Relaxed structures: Ru2IrCuAl2

In Ru2IrCuAl2, every Ir atom was replaced by Co or Pt. Each began in the structure of Ru2IrCuAl2, and the atoms and the lattice relaxed within its symmetry.

Ru2PtCuAl2 (P4/mmm), relaxed in r2SCAN (VASP):
{"group": "P4/mmm", "cell": {"a": 3.016, "c": 8.837}, "sites": [["Al", "2g", 0, 0, 0.3187], ["Cu", "1a", 0, 0, 0], ["Pt", "1d", 0.5, 0.5, 0.5], ["Ru", "2h", 0.5, 0.5, 0.1631]]}

Ru2CoCuAl2 (P4/mmm), held on the lattice of Ru2IrCuAl2, relaxed in PBE (VASP):
{"group": "P4/mmm", "cell": {"a": 2.988, "c": 9.024}, "sites": [["Al", "2g", 0, 0, 0.3409], ["Co", "1d", 0.5, 0.5, 0.5], ["Cu", "1a", 0, 0, 0], ["Ru", "2h", 0.5, 0.5, 0.174]]}
